Relaxed structures: BaFeO3

In BaFeO3, the spins of the Fe atoms were started parallel, alternating in sign from one plane of Fe to the next, or absent. The atoms, the lattice and the sizes of the moments relaxed in each state.

BaFeO3 (Pm-3m), spins ferromagnetic, relaxed in PBEsol (VASP):
{"group": "Pm-3m", "cell": {"a": 3.907}, "sites": [["Ba", "1a", 0, 0, 0], ["Fe", "1b", 0.5, 0.5, 0.5], ["O", "3c", 0, 0.5, 0.5]]}

BaFeO3 (started in Pm-3m), spins alternating (001) planes, relaxed in PBEsol (VASP):
{"group": "P4/mmm", "cell": {"a": 3.928, "c": 3.872}, "sites": [["Ba", "1a", 0, 0, 0], ["Fe", "1d", 0.5, 0.5, 0.5], ["O", "1c", 0.5, 0.5, 0], ["O", "2e", 0, 0.5, 0.5]]}

BaFeO3 (started in Pm-3m), spins alternating (110) planes, relaxed in PBEsol (VASP):
{"group": "P4/mmm", "cell": {"a": 3.92, "c": 3.908}, "sites": [["Ba", "1a", 0, 0, 0], ["Fe", "1d", 0.5, 0.5, 0.5], ["O", "1c", 0.5, 0.5, 0], ["O", "2e", 0, 0.5, 0.5]]}

BaFeO3 (Pm-3m), spins alternating (111) planes, relaxed in PBEsol (VASP):
{"group": "Pm-3m", "cell": {"a": 3.914}, "sites": [["Ba", "1a", 0, 0, 0], ["Fe", "1b", 0.5, 0.5, 0.5], ["O", "3c", 0, 0.5, 0.5]]}

BaFeO3 (Pm-3m), no spin, relaxed in PBEsol (VASP):
{"group": "Pm-3m", "cell": {"a": 3.859}, "sites": [["Ba", "1a", 0, 0, 0], ["Fe", "1b", 0.5, 0.5, 0.5], ["O", "3c", 0, 0.5, 0.5]]}
